Orthorhombic Pt3Zn3Bi2 from first principles

Pt3Zn3Bi2 was built from Pt3Zn3Sb2 (Pmm2; itself made from Ag3Sn by substitution) by replacing Sb by Bi.

The geometry is from PBEsol (VASP, 450 eV cutoff) under symmetry constraints. Values from the machine-learned potential PET-OMat-S follow a separate relaxation.

Computing times, on virtual CPUs of a shared server
Method | k-points | One run
PBEsol (VASP) | 8×6×8 | 3.6 min on 2 CPUs
r2SCAN (VASP) | 8×6×8 | 5.3 min on 16 CPUs
PET-OMat-S | n/a | under 1 s on 1 CPU
One run is the wall time to compute the 8-atom cell from scratch, at fixed geometry with those k-points, plus any analysis of its bands, orbitals and charges, which differs between methods.

A machine-learned potential finds that this structure, once disturbed, distorts and gains at least 123 meV per atom. The density of states is a broadened average over interpolated bands, and can be 20% or more from the value at the Fermi level itself.

data_Pt3Zn3Bi2
_symmetry_space_group_name_H-M 'Pmm2'
_symmetry_Int_Tables_number 25
_cell_length_a 4.958
_cell_length_b 6.447
_cell_length_c 4.54
_cell_angle_alpha 90
_cell_angle_beta 90
_cell_angle_gamma 90
loop_
_atom_site_label
_atom_site_fract_x
_atom_site_fract_y
_atom_site_fract_z
Zn1 0 0.5 0.3406
Zn2 0.5 0.2105 0.1221
Bi1 0 0 0.3672
Bi2 0.5 0.5 0.6558
Pt1 0.5 0 0.6346
Pt2 0 0.2771 0.8788

At 0 K, PET-OMat-S finds it unstable against strain.

Property | Method and value
Formation energy (eV/atom) | PBEsol gives −0.082, PET-OMat-S gives −0.105
Volume per atom (Å³) | PBEsol gives 18.14, PET-OMat-S gives 19.04
Density of states at E_F (states/eV per atom) | PBEsol gives 0.40

It has no band gap in PBEsol. Local-orbital PBEsol in the program SIESTA has no result, as its relaxation didn't settle in 14 steps.